Relaxed structures from a DFT study of Cr on In's site in In2O3 (Ia-3); C2-symmetric In site

They can include metastable forms, forms that only their symmetry keeps from distorting, and reference structures, such as a clean host or a free molecule. Many lattices were held, and may come from another functional.

A supercell with the defect (1 Cr, 31 In and 48 O atoms, charge +1, net moment 2 μB), relaxed in r2SCAN:
80
Lattice="0 0 -10.1756 0 10.1756 0 10.1756 0 0" pbc="T T T"
In 0.029 0.023 -10.164
In 7.643 7.294 -10.174
In 2.571 7.998 -10.152
In 2.522 2.874 -10.147
In 5.086 10.171 -10.15
O 6.496 3.736 -9.19
O 1.426 6.478 -9.189
O 8.815 8.838 -9.198
O 3.494 1.196 -9.006
O 9.207 1.427 -8.834
O 0.963 3.687 -8.833
O 6.039 6.527 -8.849
O 4.067 8.856 -8.76
O 6.418 0.978 -8.745
O 3.737 4.062 -8.74
O 8.824 6.07 -8.745
O 1.483 9.303 -8.631
In 0.013 7.635 -7.958
In 5.08 2.523 -7.942
Cr 2.857 0 -7.632
In 7.984 0 -7.632
In 2.202 5.088 -7.632
In 7.28 5.088 -7.631
In 0.014 2.541 -7.304
In 5.08 7.653 -7.322
O 1.484 0.873 -6.631
O 4.067 1.319 -6.504
O 8.824 4.105 -6.519
O 3.737 6.114 -6.523
O 6.418 9.197 -6.518
O 6.038 3.648 -6.414
O 0.964 6.488 -6.43
O 9.206 8.749 -6.429
O 3.494 8.979 -6.259
O 8.816 1.338 -6.065
O 1.427 3.698 -6.074
O 6.497 6.44 -6.072
In 5.087 0.005 -5.114
In 2.571 2.177 -5.112
In 7.643 2.881 -5.089
In 5.088 5.104 -5.079
In 10.171 5.072 -5.084
In 2.522 7.302 -5.116
In 7.629 7.965 -5.08
In 0.029 10.152 -5.1
O 6.522 1.341 -4.129
O 3.662 3.745 -4.124
O 8.747 6.426 -4.115
O 1.45 8.826 -4.107
O 0.99 1.412 -3.781
O 4.095 6.546 -3.763
O 6.037 8.756 -3.758
O 3.758 0.962 -3.684
O 9.205 3.653 -3.746
O 6.429 4.117 -3.659
O 1.338 6.059 -3.669
O 8.84 9.198 -3.661
In 5.091 2.546 -2.889
In 0.005 7.631 -2.873
In 2.222 0 -2.544
In 7.292 0 -2.544
In 2.874 5.088 -2.544
In 7.973 5.088 -2.544
In 0.005 2.545 -2.215
In 5.091 7.63 -2.199
O 8.841 0.978 -1.426
O 1.338 4.116 -1.418
O 6.429 6.059 -1.428
O 3.758 9.214 -1.405
O 6.038 1.419 -1.329
O 4.095 3.629 -1.325
O 9.206 6.524 -1.341
O 0.989 8.763 -1.307
O 1.451 1.349 -0.98
O 8.747 3.75 -0.973
O 3.662 6.431 -0.964
O 6.522 8.835 -0.958
In 7.629 2.211 -0.007
In 5.088 5.072 -0.008
In 10.17 5.104 -0.004

A supercell with the defect (1 Cr, 63 In and 96 O atoms, charge +1, net moment 2 μB), relaxed in r2SCAN:
160
Lattice="-10.1756 -10.1756 0 -10.1756 0 -10.1756 0 -10.1756 -10.1756" pbc="T T T"
In -20.318 -20.329 -20.334
O -11.532 -11.52 -19.377
O -14.296 -13.845 -19.011
O -16.611 -16.303 -18.923
In -13.066 -15.27 -17.807
In -12.36 -10.176 -17.808
In -15.261 -12.723 -17.465
In -10.159 -7.635 -17.477
O -8.69 -9.301 -16.81
O -16.285 -19.03 -16.678
O -16.608 -14.306 -16.698
O -13.903 -11.147 -16.691
O -14.307 -16.71 -16.594
O -11.13 -11.6 -16.608
O -18.929 -16.655 -16.246
O -13.839 -13.924 -16.236
O -11.532 -8.832 -16.238
In -12.716 -17.468 -15.26
In -15.262 -15.264 -15.258
In -17.808 -13.068 -15.264
In -12.716 -12.38 -15.26
In -15.257 -10.176 -15.266
In -10.142 -10.198 -15.281
In -7.606 -8.001 -15.289
In -10.176 -5.095 -15.264
O -13.844 -19.011 -14.303
O -16.689 -16.622 -14.304
O -11.602 -13.923 -14.294
O -8.721 -11.52 -14.301
O -13.821 -8.832 -14.294
O -9.19 -8.759 -13.965
O -11.147 -16.694 -13.919
O -16.237 -13.841 -13.916
O -14.288 -11.6 -13.916
O -6.424 -9.218 -13.855
O -11.143 -6.519 -13.923
O -13.918 -16.237 -13.835
O -19.009 -14.297 -13.839
O -8.834 -14.288 -13.843
O -11.504 -11.148 -13.844
In -15.26 -17.807 -13.064
In -10.174 -12.723 -13.063
In -17.464 -15.263 -12.72
In -12.377 -15.263 -12.72
In -13.06 -10.18 -12.718
In -7.964 -10.176 -12.718
In -2.884 -10.171 -12.721
In -12.375 -5.088 -12.72
In -10.174 -17.804 -12.376
In -15.26 -12.72 -12.375
In -5.085 -12.721 -12.375
In -10.17 -7.634 -12.391
O -11.505 -19.379 -11.596
O -8.834 -16.239 -11.596
O -13.919 -14.29 -11.604
O -16.599 -11.133 -11.584
O -6.424 -11.15 -11.599
O -11.523 -9.199 -11.608
O -8.833 -6.054 -11.6
O -11.147 -13.833 -11.52
O -19.365 -11.592 -11.475
O -9.198 -11.597 -11.528
O -14.316 -8.754 -11.502
O -4.113 -8.75 -11.523
O -6.061 -6.511 -11.523
O -11.143 -3.657 -11.516
O -6.511 -13.934 -11.15
O -8.751 -8.826 -11.165
O -11.602 -16.605 -11.146
O -16.689 -13.905 -11.135
O -13.844 -11.516 -11.136
O -3.645 -11.519 -11.145
O -11.601 -6.429 -11.15
In -15.262 -15.263 -10.181
In -10.178 -15.255 -10.18
In -12.717 -13.059 -10.18
In -17.781 -12.35 -10.151
In -7.628 -12.378 -10.176
In -15.27 -10.18 -10.153
In -10.178 -10.174 -10.18
In -5.081 -10.175 -10.173
In -12.723 -7.968 -10.18
In -2.541 -7.971 -10.179
In -7.633 -7.284 -10.176
In -15.262 -5.105 -10.179
In -10.176 -5.08 -10.175
In -12.71 -2.885 -10.171
In -7.65 -17.481 -10.148
O -8.742 -13.921 -9.202
O -11.605 -11.513 -9.202
O -6.51 -8.825 -9.207
O -13.85 -6.444 -9.192
O -3.663 -6.427 -9.203
O -8.753 -3.696 -9.193
O -16.859 -8.985 -9.003
O -9.211 -16.68 -8.833
O -14.307 -13.816 -8.845
O -6.055 -11.599 -8.831
O -16.285 -11.497 -8.76
O -8.833 -11.145 -8.753
O -0.955 -8.752 -8.831
O -11.159 -8.747 -8.834
O -9.204 -6.498 -8.832
O -11.524 -14.286 -8.749
O -13.948 -9.198 -8.747
O -3.728 -9.204 -8.749
O -6.432 -6.046 -8.742
O -11.52 -4.112 -8.744
O -8.69 -0.875 -8.629
In -10.176 -12.719 -7.973
In -5.086 -7.629 -7.974
In -10.159 -2.541 -7.962
In -15.271 -7.656 -7.943
In -7.974 -15.272 -7.633
Cr -17.493 -10.176 -7.631
In -12.382 -10.176 -7.632
In -7.288 -10.176 -7.632
In -7.974 -5.08 -7.631
In -2.89 -5.081 -7.632
In -10.176 -7.632 -7.291
In -5.096 -2.52 -7.32
O -13.948 -11.153 -6.517
O -8.833 -9.206 -6.51
O -11.524 -6.066 -6.514
O -1.344 -6.064 -6.519
O -6.436 -4.048 -6.516
O -9.204 -13.853 -6.432
O -11.159 -11.605 -6.429
O -6.056 -8.752 -6.433
O -4.12 -6.506 -6.428
O -9.211 -3.671 -6.43
O -6.684 -1.191 -6.26
O -6.51 -11.526 -6.057
O -11.606 -8.839 -6.062
O -8.742 -6.429 -6.062
O -3.675 -3.732 -6.071
In -12.723 -12.383 -5.083
In -15.27 -10.171 -5.11
In -10.178 -10.177 -5.083
In -7.628 -7.973 -5.087
In -2.534 -7.29 -5.093
In -10.178 -5.097 -5.084
In -5.086 -5.071 -5.085
In -7.651 -2.87 -5.116
O -8.75 -11.525 -4.098
O -6.511 -6.418 -4.113
O -1.426 -3.747 -4.114
O -6.075 -3.627 -3.766
O -4.139 -1.421 -3.761
O -11.523 -11.152 -3.656
O -6.424 -9.202 -3.665
O -9.199 -8.754 -3.736
O -3.745 -6.057 -3.662
In -10.171 -12.717 -2.873
In -5.085 -7.63 -2.889
In -7.964 -10.176 -2.545
In -7.298 -5.088 -2.544
O -3.745 -4.118 -1.426
O -6.075 -6.55 -1.322
O -8.721 -8.831 -0.963

A supercell with the defect (1 Cr, 31 In and 48 O atoms, charge +1, net moment 2 μB), relaxed in HSE06:
80
Lattice="0 0 -10.1514 0 10.1514 0 10.1514 0 0" pbc="T T T"
In 0.03 0.025 -10.141
In 2.516 2.869 -10.123
In 2.568 7.981 -10.127
In 5.079 10.143 -10.124
O 6.482 3.726 -9.167
O 1.424 6.464 -9.165
O 8.8 8.816 -9.174
O 3.486 1.189 -8.976
O 9.186 1.423 -8.813
O 0.965 3.681 -8.812
O 6.029 6.51 -8.827
O 6.406 0.977 -8.725
O 3.729 4.048 -8.721
O 8.804 6.057 -8.726
O 4.059 8.834 -8.74
O 1.486 9.281 -8.608
In 5.07 2.517 -7.923
In 0.015 7.614 -7.94
Cr 2.848 0 -7.614
In 7.97 0 -7.614
In 2.198 5.076 -7.614
In 7.264 5.076 -7.613
In 0.015 2.537 -7.287
In 5.07 7.635 -7.305
O 1.487 0.87 -6.618
O 4.059 1.317 -6.488
O 8.804 4.095 -6.501
O 3.73 6.103 -6.507
O 6.405 9.174 -6.502
O 6.028 3.641 -6.4
O 0.965 6.47 -6.415
O 9.185 8.728 -6.414
O 3.486 8.962 -6.252
O 8.801 1.335 -6.054
O 1.424 3.687 -6.062
O 6.483 6.425 -6.06
In 5.079 0.008 -5.103
In 2.568 2.171 -5.1
In 7.627 2.876 -5.076
In 5.079 5.092 -5.067
In 10.149 5.06 -5.071
In 2.516 7.283 -5.104
In 7.613 7.946 -5.068
In 0.03 10.127 -5.087
O 6.509 1.339 -4.118
O 3.657 3.735 -4.113
O 8.729 6.411 -4.103
O 1.448 8.804 -4.095
O 0.992 1.406 -3.773
O 4.086 6.53 -3.754
O 3.752 0.961 -3.677
O 9.185 3.645 -3.737
O 6.417 4.105 -3.651
O 1.337 6.046 -3.661
O 6.026 8.738 -3.75
O 8.82 9.173 -3.653
In 5.082 2.54 -2.882
In 0.008 7.612 -2.867
In 2.219 0 -2.538
In 7.276 0 -2.538
In 2.872 5.076 -2.538
In 7.957 5.076 -2.538
In 0.007 2.539 -2.209
In 5.081 7.611 -2.193
O 8.82 0.978 -1.423
O 1.337 4.105 -1.415
O 6.417 6.047 -1.424
O 3.752 9.191 -1.4
O 6.026 1.413 -1.326
O 4.086 3.622 -1.322
O 9.185 6.507 -1.339
O 0.991 8.745 -1.303
O 1.448 1.348 -0.98
O 8.729 3.741 -0.973
O 3.658 6.417 -0.963
O 6.508 8.812 -0.958
In 7.613 2.205 -0.008
In 5.079 5.059 -0.009
In 10.149 5.092 -0.005
In 7.627 7.275 0.001

A supercell with the defect (1 Cr, 31 In and 48 O atoms, charge +1, net moment 2 μB), relaxed in PBEsol:
80
Lattice="0 0 -10.1698 0 10.1698 0 10.1698 0 0" pbc="T T T"
In 0.032 0.023 -10.156
In 7.64 7.288 -10.168
In 2.523 2.873 -10.14
In 2.573 7.998 -10.144
In 5.086 10.165 -10.143
O 6.492 3.732 -9.183
O 1.427 6.475 -9.183
O 8.814 8.833 -9.192
O 3.491 1.189 -8.993
O 9.203 1.425 -8.829
O 0.966 3.686 -8.827
O 6.039 6.52 -8.843
O 6.419 0.98 -8.742
O 3.737 4.058 -8.737
O 8.821 6.068 -8.741
O 4.062 8.859 -8.749
O 1.488 9.302 -8.624
In 0.017 7.632 -7.957
In 5.079 2.52 -7.938
In 7.984 0 -7.627
In 2.201 5.085 -7.627
In 7.276 5.085 -7.627
Cr 2.859 10.169 -7.628
In 0.017 2.538 -7.297
In 5.079 7.65 -7.318
O 1.489 0.868 -6.629
O 4.062 1.31 -6.507
O 8.821 4.101 -6.514
O 3.738 6.113 -6.518
O 6.419 9.19 -6.512
O 6.038 3.649 -6.411
O 0.967 6.483 -6.428
O 9.202 8.745 -6.426
O 3.491 8.981 -6.263
O 8.815 1.337 -6.062
O 1.428 3.696 -6.071
O 6.493 6.437 -6.071
In 5.086 0.005 -5.112
In 2.573 2.172 -5.111
In 7.64 2.882 -5.086
In 5.087 5.102 -5.076
In 10.167 5.069 -5.081
In 2.523 7.298 -5.115
In 7.627 7.962 -5.077
In 0.033 10.146 -5.099
O 6.518 1.34 -4.125
O 3.663 3.742 -4.122
O 8.747 6.423 -4.112
O 1.451 8.821 -4.104
O 0.993 1.409 -3.777
O 4.093 6.541 -3.76
O 6.038 8.753 -3.756
O 3.759 0.963 -3.683
O 9.201 3.652 -3.744
O 6.428 4.113 -3.659
O 1.34 6.058 -3.67
O 8.838 9.193 -3.662
In 5.091 2.545 -2.889
In 0.007 7.627 -2.874
In 2.222 0 -2.542
In 7.289 0 -2.542
In 2.877 5.085 -2.543
In 7.973 5.085 -2.543
In 0.007 2.543 -2.211
In 5.091 7.625 -2.195
O 8.838 0.978 -1.423
O 1.34 4.112 -1.415
O 6.428 6.056 -1.426
O 3.759 9.207 -1.403
O 6.038 1.416 -1.329
O 4.093 3.629 -1.325
O 9.202 6.519 -1.341
O 0.993 8.761 -1.308
O 1.452 1.348 -0.98
O 8.747 3.747 -0.974
O 3.664 6.428 -0.964
O 6.518 8.83 -0.959
In 7.627 2.208 -0.008
In 5.087 5.068 -0.009
In 10.167 5.101 -0.004
